Relaxed structures: ScAlN2

Films of ScAlN2 with (010) faces were cut to different thicknesses. Each has the bulk's composition, and bare surfaces. Indices refer to the conventional cell of the ordered crystal (Pna21). On the hexagonal axes of the simpler crystal in which Al and Sc aren't told apart, (010) is of the type {11-20}. The in-plane lattice was held at the bulk's, and all atoms relaxed.

The (010) surface of ScAlN2 (Pna21), 3.4 Å film, relaxed in r2SCAN:
8
Lattice="4.9857 0 0 0 5.757 0 0 0 14.9077" pbc="T T F"
Sc 2.554 0.528 6.559
N 0.516 0.554 6.691
N 3.156 2.436 6.684
Al 4.892 2.208 7.055
Al 2.4 3.549 7.852
N 0.663 3.321 8.224
N 3.009 5.203 8.217
Sc 0.061 5.229 8.349

The (010) surface of ScAlN2 (Pna21), 3.4 Å film, relaxed in PBEsol:
8
Lattice="4.7886 0 0 0 5.8039 0 0 0 14.9077" pbc="T T F"
Sc 2.513 0.511 6.538
N 2.981 2.458 6.641
N 0.448 0.518 6.653
Al 4.736 2.224 7.021
Al 2.342 3.58 7.887
N 0.587 3.346 8.266
N 2.843 5.286 8.255
Sc 0.118 5.293 8.369

The (010) surface of ScAlN2 (Pna21), 3.4 Å film, relaxed in r2SCAN+rVV10:
8
Lattice="4.9508 0 0 0 5.7555 0 0 0 14.9077" pbc="T T F"
Sc 2.548 0.523 6.552
N 0.503 0.546 6.682
N 3.126 2.44 6.674
Al 4.863 2.209 7.047
Al 2.388 3.546 7.861
N 0.651 3.315 8.234
N 2.979 5.209 8.226
Sc 0.072 5.233 8.356

The (010) surface of ScAlN2 (Pna21), 6.8 Å film, relaxed in r2SCAN:
16
Lattice="4.9857 0 0 0 5.757 0 0 0 18.3323" pbc="T T F"
N 0.514 0.602 6.55
Sc 2.565 0.566 6.558
N 3.116 2.466 6.822
Al 4.895 2.25 6.96
Sc 0.102 5.257 8.239
N 0.631 3.274 8.263
Al 2.51 3.356 8.341
N 2.918 5.257 8.356
Al 2.51 0.477 9.992
N 2.918 2.379 9.976
N 0.631 0.396 10.069
Sc 0.102 2.379 10.094
Al 4.895 5.129 11.372
N 3.116 5.344 11.51
Sc 2.565 3.445 11.775
N 0.514 3.48 11.782

The (010) surface of ScAlN2 (Pna21), 6.8 Å film, relaxed in PBEsol:
16
Lattice="4.7886 0 0 0 5.8039 0 0 0 18.3323" pbc="T T F"
N 0.445 0.573 6.496
Sc 2.517 0.561 6.51
N 2.939 2.481 6.784
Al 4.741 2.267 6.922
Sc 0.154 5.312 8.231
N 0.557 3.314 8.271
Al 2.448 3.39 8.341
N 2.768 5.318 8.33
Al 2.448 0.488 9.992
N 2.768 2.416 10.002
N 0.557 0.412 10.061
Sc 0.154 2.41 10.102
Al 4.741 5.169 11.41
N 2.939 5.383 11.548
N 0.445 3.475 11.836
Sc 2.517 3.463 11.823

The (010) surface of ScAlN2 (Pna21), 6.8 Å film, relaxed in r2SCAN+rVV10:
16
Lattice="4.9508 0 0 0 5.7555 0 0 0 18.3323" pbc="T T F"
N 0.5 0.596 6.54
Sc 2.557 0.561 6.548
N 3.085 2.467 6.815
Al 4.867 2.252 6.95
Sc 0.111 5.258 8.239
N 0.62 3.273 8.263
Al 2.497 3.356 8.34
N 2.892 5.259 8.355
Al 2.497 0.478 9.992
N 2.892 2.381 9.977
N 0.62 0.395 10.069
Sc 0.111 2.381 10.094
Al 4.867 5.13 11.382
N 3.085 5.345 11.517
Sc 2.557 3.439 11.785
N 0.5 3.473 11.793

The (010) surface of ScAlN2 (Pna21), 10.3 Å film, relaxed in r2SCAN:
24
Lattice="4.9857 0 0 0 5.757 0 0 0 21.757" pbc="T T F"
N 0.511 0.522 6.617
Sc 2.556 0.482 6.595
N 3.111 2.396 6.796
Al 4.889 2.181 6.966
N 0.628 3.211 8.262
Al 2.507 3.285 8.311
Sc 0.1 5.199 8.33
N 2.912 5.18 8.406
N 2.941 2.307 9.92
Al 2.504 0.433 10.002
Sc 0.103 2.328 10.081
N 0.621 0.341 10.152
N 3.114 5.416 11.605
Sc 2.596 3.429 11.676
N 0.448 3.45 11.837
Al 0.011 5.324 11.755
N 0.42 0.577 13.351
Sc 2.593 0.558 13.427
Al 0.014 2.472 13.446
N 3.121 2.546 13.494
Al 2.396 3.576 14.791
N 0.618 3.361 14.961
N 3.004 5.235 15.14
Sc 0.063 5.275 15.162

The (010) surface of ScAlN2 (Pna21), 10.3 Å film, relaxed in PBEsol:
24
Lattice="4.7886 0 0 0 5.8039 0 0 0 21.757" pbc="T T F"
N 0.442 0.478 6.542
Sc 2.508 0.463 6.53
N 2.934 2.398 6.732
Al 4.734 2.185 6.898
N 0.553 3.239 8.238
Al 2.444 3.308 8.285
Sc 0.151 5.244 8.3
N 2.762 5.229 8.363
N 2.788 2.335 9.922
Al 2.444 0.435 9.988
N 0.545 0.348 10.131
Sc 0.153 2.35 10.061
N 2.939 5.456 11.626
Sc 2.547 3.454 11.696
N 0.394 3.469 11.835
Al 0.05 5.369 11.769
N 0.368 0.574 13.394
Sc 2.546 0.56 13.457
Al 0.049 2.496 13.472
N 2.948 2.565 13.519
Al 2.34 3.619 14.859
N 0.54 3.406 15.025
Sc 0.114 5.341 15.227
N 2.836 5.326 15.215

The (010) surface of ScAlN2 (Pna21), 10.3 Å film, relaxed in r2SCAN+rVV10:
24
Lattice="4.9508 0 0 0 5.7555 0 0 0 21.757" pbc="T T F"
N 0.498 0.513 6.604
Sc 2.548 0.475 6.583
N 3.08 2.395 6.786
Al 4.86 2.18 6.953
N 0.617 3.208 8.26
Al 2.494 3.283 8.308
Sc 0.109 5.198 8.327
N 2.886 5.179 8.402
N 2.914 2.307 9.919
Al 2.492 0.432 10
Sc 0.111 2.328 10.079
N 0.61 0.34 10.15
N 3.086 5.416 11.607
Sc 2.587 3.428 11.678
N 0.439 3.448 11.838
Al 0.017 5.323 11.757
N 0.41 0.576 13.355
Sc 2.584 0.557 13.43
Al 0.019 2.472 13.449
N 3.093 2.547 13.497
Al 2.385 3.575 14.804
N 0.605 3.361 14.971
N 2.974 5.243 15.153
Sc 0.072 5.28 15.174

The (010) surface of ScAlN2 (Pna21), 13.7 Å film, relaxed in r2SCAN:
32
Lattice="4.9857 0 0 0 5.757 0 0 0 25.1816" pbc="T T F"
Sc 2.555 0.523 6.613
N 0.51 0.561 6.626
N 3.11 2.431 6.836
Al 4.889 2.216 6.995
N 0.627 3.245 8.294
Sc 0.097 5.234 8.336
Al 2.506 3.322 8.351
N 2.911 5.218 8.421
Al 2.502 0.468 10.016
N 2.935 2.348 9.969
N 0.617 0.378 10.148
Sc 0.1 2.369 10.112
N 3.112 5.443 11.617
Al 0.009 5.356 11.738
Sc 2.593 3.452 11.756
N 0.441 3.492 11.878
N 0.441 0.613 13.303
Sc 2.593 0.573 13.426
Al 0.009 2.478 13.444
N 3.112 2.564 13.565
N 0.617 3.257 15.034
Sc 0.1 5.247 15.069
Al 2.502 3.346 15.166
N 2.935 5.226 15.213
Al 2.506 0.444 16.83
N 2.911 2.339 16.761
Sc 0.097 2.355 16.846
N 0.627 0.367 16.887
Al 4.889 5.095 18.187
N 3.11 5.31 18.346
N 0.51 3.439 18.556
Sc 2.555 3.401 18.569

The (010) surface of ScAlN2 (Pna21), 13.7 Å film, relaxed in PBEsol:
32
Lattice="4.7886 0 0 0 5.8039 0 0 0 25.1816" pbc="T T F"
N 0.44 0.524 6.528
Sc 2.507 0.51 6.523
N 2.933 2.441 6.75
Al 4.733 2.227 6.908
N 0.551 3.279 8.251
Al 2.443 3.352 8.303
Sc 0.148 5.285 8.282
N 2.76 5.274 8.352
N 2.783 2.383 9.948
Al 2.442 0.478 9.976
N 0.541 0.392 10.103
Sc 0.151 2.397 10.074
N 2.936 5.487 11.608
Al 0.046 5.406 11.728
Sc 2.545 3.481 11.752
N 0.388 3.515 11.859
N 0.388 0.613 13.323
Sc 2.545 0.58 13.43
Al 0.046 2.504 13.454
N 2.936 2.586 13.573
N 0.541 3.294 15.078
Sc 0.151 5.299 15.107
Al 2.442 3.38 15.205
N 2.783 5.285 15.233
N 2.76 2.372 16.829
N 0.551 0.377 16.931
Al 2.443 0.45 16.879
Sc 0.148 2.383 16.899
Al 4.733 5.129 18.274
N 2.933 5.343 18.432
N 0.44 3.426 18.653
Sc 2.507 3.412 18.659

The (010) surface of ScAlN2 (Pna21), 13.7 Å film, relaxed in r2SCAN+rVV10:
32
Lattice="4.9508 0 0 0 5.7555 0 0 0 25.1816" pbc="T T F"
Sc 2.547 0.517 6.598
N 0.497 0.554 6.611
N 3.079 2.432 6.824
Al 4.86 2.217 6.981
N 0.616 3.243 8.29
Al 2.493 3.322 8.347
Sc 0.106 5.234 8.331
N 2.885 5.218 8.414
Al 2.489 0.468 10.012
N 2.909 2.349 9.966
N 0.606 0.378 10.144
Sc 0.109 2.37 10.109
N 3.083 5.443 11.615
Al 0.014 5.356 11.737
Sc 2.584 3.451 11.756
N 0.432 3.492 11.878
N 0.432 0.614 13.304
Sc 2.584 0.574 13.426
Al 0.014 2.479 13.445
N 3.083 2.565 13.567
N 0.606 3.256 15.038
Sc 0.109 5.247 15.073
Al 2.489 3.346 15.17
N 2.909 5.227 15.216
Al 2.493 0.444 16.835
N 2.885 2.341 16.767
N 0.616 0.365 16.892
Sc 0.106 2.356 16.851
Al 4.86 5.095 18.201
N 3.079 5.31 18.358
N 0.497 3.431 18.571
Sc 2.547 3.394 18.584
